Relaxed structures: GaAl2Sb3

In GaAl2Sb3, one Al atom in 8 (site 1 of 3) was replaced by Si, Ge or Sn. All runs used one cell of 24 atoms, in which the atoms and the lattice relaxed.

GaAl2Sb3 (P2), relaxed in N12 (VASP):
{"group": "P2", "cell": {"a": 6.124, "b": 6.126, "c": 9.655, "beta": 108.48}, "sites": [["Al", "1a", 0, 0, 0], ["Al", "1c", 0.5, 0.5, 0], ["Al", "2e", 0.1667, 0.5, 0.3334], ["Ga", "2e", 0.3332, 0.9999, 0.6665], ["Sb", "1b", 0, 0.2505, 0.5], ["Sb", "1d", 0.5, 0.7497, 0.5], ["Sb", "2e", 0.1666, 0.7497, 0.8335], ["Sb", "2e", 0.3331, 0.2503, 0.1665]]}

GaAl2Sb3 (P2), relaxed in r2SCAN+D3(BJ) (our DFT code):
{"group": "P2", "cell": {"a": 6.137, "b": 6.139, "c": 9.681, "beta": 108.47}, "sites": [["Al", "1a", 0, 0, 0], ["Al", "1c", 0.5, 0.5, 0], ["Al", "2e", 0.1669, 0.5, 0.3338], ["Ga", "2e", 0.3331, 0, 0.6663], ["Sb", "1b", 0, 0.2484, 0.5], ["Sb", "1d", 0.5, 0.7517, 0.5], ["Sb", "2e", 0.1672, 0.7502, 0.8328], ["Sb", "2e", 0.3343, 0.2497, 0.1672]]}

GaAl2Sb3 (started in P2), relaxed in HSE06 (our DFT code):
{"group": "C222", "cell": {"a": 6.161, "b": 18.479, "c": 6.161}, "sites": [["Al", "2b", 0, 0.5, 0], ["Al", "2d", 0, 0, 0.5], ["Al", "4g", 0, 0.1668, 0], ["Ga", "4h", 0, 0.3332, 0.5], ["Sb", "4k", 0.25, 0.25, 0.749], ["Sb", "8l", 0.2495, 0.4165, 0.2501]]}

Si substituting for Al (site 1 of 3) in GaAl2Sb3 (P2), 1 in 8, relaxed in r2SCAN (our DFT code):
24
Lattice="6.199 -0.0031 6.195 -6.1997 0.0032 6.1957 3.1044 -9.1665 -0.0003" pbc="T T T"
Sb 1.553 -7.639 1.53
Sb 1.548 -1.527 1.552
Al -0.012 -9.147 3.111
Al 3.117 -6.129 3.109
Al 0.002 -3.059 3.098
Sb 1.554 -4.597 4.641
Sb 4.662 -1.574 4.636
Sb -1.549 -1.516 4.634
Sb 4.67 -7.668 4.661
Sb -1.562 -7.602 4.661
Ga 0.017 -6.094 6.207
Ga 6.192 -6.106 6.187
Ga 3.099 -3.089 6.192
Ga -3.096 -3.016 6.192
Al -6.188 -0.004 6.187
Al -0.014 -0.013 6.209
Sb -1.549 -4.553 7.74
Sb 4.655 -4.586 7.736
Sb 1.553 -7.632 7.75
Sb 1.545 -1.565 7.755
Al 3.091 -6.085 9.284
Si 0 -3.066 9.29
Al -3.087 -0.014 9.283
Sb 1.543 -4.541 10.846

Si substituting for Al (site 1 of 3) in GaAl2Sb3 (P2), 1 in 8, relaxed in PBEsol (our DFT code):
24
Lattice="6.1786 -0.0046 6.1758 -6.1792 0.0047 6.1764 3.0964 -9.131 -0.0002" pbc="T T T"
Sb 1.547 -7.608 1.522
Sb 1.543 -1.522 1.546
Al -0.015 -9.106 3.104
Al 3.111 -6.112 3.101
Al 0.003 -3.048 3.088
Sb 1.551 -4.581 4.625
Sb 4.648 -1.572 4.619
Sb -1.545 -1.509 4.616
Sb -1.555 -7.564 4.652
Sb 4.661 -7.643 4.652
Ga 0.02 -6.067 6.191
Ga 6.174 -6.083 6.167
Ga 3.089 -3.079 6.171
Ga -3.085 -2.999 6.172
Al -0.015 -0.016 6.193
Sb 1.549 -7.6 7.726
Sb 4.643 -4.569 7.708
Sb -1.544 -4.535 7.714
Sb 1.541 -1.562 7.733
Al 3.082 -6.059 9.255
Si 0 -3.057 9.26
Al -3.075 -0.015 9.254
Sb 1.537 -4.522 10.814
Al 0.01 -0.008 12.342

Si substituting for Al (site 1 of 3) in GaAl2Sb3 (P2), 1 in 8, relaxed in N12 (VASP):
24
Lattice="6.1501 -0.0046 6.1491 -6.1507 0.0048 6.1497 3.0821 -9.1128 -0.0003" pbc="T T T"
Sb 1.546 -7.6 1.52
Sb 1.529 -1.511 1.543
Al -0.011 -9.091 3.09
Al 3.094 -6.1 3.086
Al 0.003 -3.036 3.074
Sb -1.552 -7.56 4.628
Sb 4.63 -7.634 4.625
Sb 1.542 -4.571 4.59
Sb 4.632 -1.559 4.596
Sb -1.531 -1.5 4.594
Ga 6.144 -6.074 6.139
Ga 3.075 -3.074 6.146
Ga -3.071 -2.993 6.146
Ga 0.021 -6.058 6.163
Al -0.015 -0.015 6.165
Sb 1.548 -7.594 7.696
Sb 4.623 -4.561 7.691
Sb -1.532 -4.523 7.699
Sb 1.527 -1.55 7.704
Al 3.07 -6.057 9.215
Si 0.001 -3.041 9.222
Al -3.064 -0.013 9.213
Sb 1.529 -4.514 10.748
Al 0.009 -0.006 12.289

Si substituting for Al (site 1 of 3) in GaAl2Sb3 (P2), 1 in 8, relaxed in HSE06 (our DFT code):
24
Lattice="6.1934 0.0009 6.1858 -6.1889 0.0002 6.1813 3.0952 -9.164 0.0002" pbc="T T T"
Sb 1.547 -7.638 1.517
Sb 1.545 -1.524 1.55
Al -0.014 -9.145 3.1
Al 3.109 -6.129 3.099
Al 0.001 -3.057 3.093
Sb 4.66 -7.666 4.65
Sb -1.559 -7.602 4.647
Sb 1.553 -4.593 4.63
Sb 4.656 -1.572 4.63
Sb -1.549 -1.516 4.627
Ga 0.014 -6.09 6.196
Ga 6.182 -6.099 6.171
Ga 3.094 -3.084 6.184
Ga -3.091 -3.025 6.183
Al -0.009 -0.015 6.199
Sb 1.55 -7.631 7.736
Sb 4.651 -4.582 7.728
Sb -1.542 -4.547 7.738
Sb 1.545 -1.564 7.748
Al 3.086 -6.085 9.268
Si 0.001 -3.061 9.276
Al -3.078 -0.018 9.264
Sb 1.54 -4.535 10.82
Al 0.017 -0.01 12.351

Ge substituting for Al (site 1 of 3) in GaAl2Sb3 (P2), 1 in 8, relaxed in r2SCAN (our DFT code):
24
Lattice="6.1994 -0.0048 6.2101 -6.1855 0.0028 6.1962 3.1019 -9.2248 0.005" pbc="T T T"
Al 3.108 -9.224 0.011
Sb 1.549 -7.691 1.558
Sb 1.55 -1.534 1.559
Al 3.102 -6.153 3.108
Al 0.007 -3.079 3.106
Al -3.097 -0.005 3.104
Sb -1.538 -1.53 4.646
Sb -1.54 -7.684 4.652
Sb 4.667 -7.68 4.662
Sb 1.552 -4.621 4.652
Sb 4.626 -1.541 4.683
Al 3.103 -9.215 6.206
Ga 0.016 -6.154 6.197
Ga 6.203 -6.154 6.222
Ga 3.104 -3.116 6.204
Ga -3.086 -3.035 6.199
Sb -1.574 -4.621 7.699
Sb 1.58 -1.537 7.722
Sb 1.559 -7.676 7.763
Sb 4.662 -4.616 7.76
Al 0.018 -9.223 9.303
Al 3.114 -6.144 9.311
Ge 0.007 -3.096 9.298
Sb 1.592 -4.612 10.903

Ge substituting for Al (site 1 of 3) in GaAl2Sb3 (P2), 1 in 8, relaxed in PBEsol (our DFT code):
24
Lattice="6.1757 -0.0048 6.1791 -6.1749 0.0044 6.1784 3.0945 -9.1936 0.0004" pbc="T T T"
Al 3.1 -9.191 0.007
Sb 1.547 -7.658 1.545
Sb 1.542 -1.533 1.55
Al 0.003 -9.184 3.101
Al 3.094 -6.133 3.099
Al 0.003 -3.069 3.092
Sb 4.651 -7.665 4.641
Sb -1.546 -7.646 4.641
Sb 1.542 -4.606 4.635
Sb -1.538 -1.526 4.625
Sb 4.609 -1.54 4.66
Al 3.087 -9.188 6.179
Ga 0.015 -6.132 6.177
Ga 6.175 -6.135 6.186
Ga 3.09 -3.109 6.176
Ga -3.085 -3.018 6.174
Sb 1.548 -7.655 7.729
Sb -1.572 -4.605 7.675
Sb 4.643 -4.603 7.719
Sb 1.576 -1.531 7.691
Al 3.094 -6.12 9.263
Ge 0.001 -3.074 9.259
Al -3.086 0 9.262
Sb 1.57 -4.597 10.851

Ge substituting for Al (site 1 of 3) in GaAl2Sb3 (P2), 1 in 8, relaxed in N12 (VASP):
24
Lattice="6.152 -0.0045 6.1556 -6.1517 0.0041 6.1553 3.0824 -9.1752 0.0003" pbc="T T T"
Al 3.087 -9.17 0.009
Sb 1.548 -7.65 1.547
Sb 1.529 -1.522 1.549
Al 0.007 -9.17 3.087
Al 3.078 -6.121 3.084
Al 0.003 -3.057 3.08
Sb 4.622 -7.65 4.616
Sb -1.545 -7.647 4.616
Sb 1.535 -4.595 4.601
Sb -1.525 -1.517 4.606
Sb 4.588 -1.518 4.646
Ga 0.015 -6.126 6.148
Al 3.077 -9.167 6.152
Ga 6.151 -6.127 6.166
Ga 3.077 -3.102 6.154
Ga -3.072 -3.012 6.153
Sb 1.549 -7.648 7.703
Sb -1.569 -4.603 7.655
Sb 4.624 -4.594 7.707
Sb 1.569 -1.512 7.66
Al 0.004 -9.171 9.229
Al 3.084 -6.118 9.23
Ge 0 -3.06 9.227
Sb 1.57 -4.597 10.801

Ge substituting for Al (site 1 of 3) in GaAl2Sb3 (P2), 1 in 8, relaxed in HSE06 (our DFT code):
24
Lattice="6.1828 -0.0008 6.1808 -6.1812 0.0009 6.1792 3.0923 -9.2476 0.0003" pbc="T T T"
Al 3.092 -9.246 0.007
Sb 1.546 -7.704 1.547
Sb 1.544 -1.539 1.551
Al 6.178 -9.244 3.092
Al 3.086 -6.155 3.088
Al 0.001 -3.084 3.094
Al -3.084 -0.005 3.088
Sb -1.544 -7.717 4.629
Sb 4.641 -7.691 4.63
Sb 1.538 -4.63 4.637
Sb -1.539 -1.536 4.633
Sb 4.598 -1.533 4.674
Al 3.094 -9.236 6.174
Ga 0.002 -6.175 6.173
Ga 6.182 -6.168 6.188
Ga -3.087 -3.051 6.18
Ga 3.089 -3.121 6.182
Sb 1.546 -7.704 7.73
Sb -1.576 -4.637 7.679
Sb 4.643 -4.629 7.728
Sb 1.586 -1.528 7.684
Al 3.098 -6.165 9.273
Ge 0.002 -3.083 9.266
Sb 1.581 -4.634 10.858

Sn substituting for Al (site 1 of 3) in GaAl2Sb3 (P2), 1 in 8, relaxed in r2SCAN (our DFT code):
24
Lattice="6.2274 -0.0106 6.2333 -6.2259 0.0095 6.2319 3.1283 -9.2965 0.0012" pbc="T T T"
Al 3.136 -9.27 0.038
Sb 1.57 -7.745 1.592
Sb 1.555 -1.551 1.566
Al 6.214 -9.273 3.113
Al 3.101 -6.185 3.125
Al 0.006 -3.101 3.122
Al -3.09 -0.004 3.127
Sb -1.538 -7.772 4.664
Sb 4.678 -7.714 4.664
Sb 1.555 -4.646 4.674
Sb -1.544 -1.552 4.67
Sb 4.577 -1.469 4.771
Al 3.12 -9.262 6.203
Ga 0.026 -6.231 6.2
Ga 3.119 -3.148 6.234
Ga -3.108 -3.05 6.23
Ga 6.231 -6.235 6.273
Sb -1.638 -4.729 7.667
Sb 1.65 -1.469 7.681
Sb 1.571 -7.743 7.796
Sb 4.686 -4.657 7.793
Al 3.154 -6.222 9.346
Sn 0.001 -3.102 9.344
Sb 1.653 -4.735 11.007

Sn substituting for Al (site 1 of 3) in GaAl2Sb3 (P2), 1 in 8, relaxed in PBEsol (our DFT code):
24
Lattice="6.2062 -0.0131 6.2147 -6.2048 0.0118 6.2133 3.1213 -9.2575 0.0013" pbc="T T T"
Al 3.129 -9.23 0.039
Sb 1.566 -7.711 1.586
Sb 1.55 -1.546 1.561
Al 6.197 -9.237 3.103
Al 3.095 -6.161 3.119
Al 0.007 -3.088 3.112
Al -3.082 -0.002 3.121
Sb -1.53 -7.733 4.653
Sb 4.669 -7.684 4.654
Sb 1.551 -4.628 4.661
Sb -1.538 -1.545 4.656
Sb 4.563 -1.467 4.757
Al 3.111 -9.223 6.187
Ga 0.03 -6.204 6.183
Ga 3.11 -3.142 6.215
Ga -3.097 -3.031 6.211
Ga 6.213 -6.211 6.254
Sb -1.632 -4.709 7.639
Sb 1.647 -1.466 7.656
Sb 1.567 -7.708 7.773
Sb 4.674 -4.64 7.766
Al 3.145 -6.194 9.318
Sn 0.001 -3.09 9.313
Sb 1.648 -4.713 10.975

Sn substituting for Al (site 1 of 3) in GaAl2Sb3 (P2), 1 in 8, relaxed in N12 (VASP):
24
Lattice="6.1834 -0.0121 6.19 -6.1828 0.0109 6.1895 3.1088 -9.242 0.0011" pbc="T T T"
Al 3.116 -9.214 0.039
Sb 1.568 -7.707 1.587
Sb 1.537 -1.537 1.559
Al 6.17 -9.218 3.088
Al 3.081 -6.157 3.106
Al 0.006 -3.078 3.101
Al -3.069 0 3.108
Sb -1.532 -7.731 4.629
Sb 4.643 -7.677 4.63
Sb 1.545 -4.618 4.627
Sb -1.528 -1.536 4.633
Sb 4.542 -1.446 4.741
Al 3.098 -9.206 6.158
Ga 0.027 -6.196 6.155
Ga 6.192 -6.204 6.231
Ga 3.096 -3.131 6.193
Ga -3.085 -3.03 6.189
Sb -1.63 -4.709 7.624
Sb 1.639 -1.445 7.626
Sb 1.566 -7.704 7.744
Sb 4.657 -4.632 7.751
Al 3.134 -6.192 9.278
Sn 0.001 -3.075 9.281
Sb 1.649 -4.715 10.92

Sn substituting for Al (site 1 of 3) in GaAl2Sb3 (P2), 1 in 8, relaxed in r2SCAN+D3(BJ) (our DFT code):
24
Lattice="6.196 -0.01 6.2013 -6.1942 0.0089 6.1995 3.1117 -9.2442 0.0013" pbc="T T T"
Al 3.119 -9.217 0.038
Sb 1.561 -7.701 1.585
Sb 1.547 -1.542 1.559
Al 6.183 -9.221 3.097
Al 3.085 -6.149 3.109
Al 0.006 -3.084 3.106
Al -3.075 -0.006 3.111
Sb -1.531 -7.729 4.639
Sb 4.655 -7.669 4.64
Sb -1.535 -1.542 4.646
Sb 1.547 -4.62 4.651
Sb 4.554 -1.461 4.748
Al 3.103 -9.209 6.171
Ga 0.025 -6.198 6.167
Ga 6.199 -6.2 6.241
Ga 3.103 -3.133 6.202
Ga -3.093 -3.03 6.198
Sb -1.632 -4.704 7.624
Sb 1.642 -1.461 7.64
Sb 1.563 -7.699 7.756
Sb 4.663 -4.631 7.753
Al 3.137 -6.186 9.298
Sn 0 -3.086 9.295
Sb 1.646 -4.708 10.953

Sn substituting for Al (site 1 of 3) in GaAl2Sb3 (P2), 1 in 8, relaxed in HSE06 (our DFT code):
24
Lattice="6.2182 -0.0082 6.204 -6.2139 0.0097 6.1997 3.1214 -9.3184 0" pbc="T T T"
Al 3.124 -9.293 0.031
Sb 1.568 -7.765 1.578
Sb 1.55 -1.551 1.556
Al 6.194 -9.288 3.097
Al 3.089 -6.195 3.105
Al 0.003 -3.106 3.102
Al -3.075 -0.009 3.106
Sb -1.529 -7.8 4.632
Sb 4.661 -7.725 4.636
Sb 1.548 -4.653 4.648
Sb -1.536 -1.554 4.647
Sb 4.557 -1.459 4.749
Al 3.117 -9.284 6.171
Ga 0.02 -6.244 6.165
Ga 6.223 -6.247 6.239
Ga 3.107 -3.152 6.206
Ga -3.095 -3.058 6.204
Sb -1.629 -4.736 7.637
Sb 1.646 -1.469 7.649
Sb 1.567 -7.761 7.753
Sb 4.678 -4.667 7.756
Al 3.154 -6.243 9.299
Sn 0.008 -3.11 9.313
Sb 1.674 -4.756 10.959
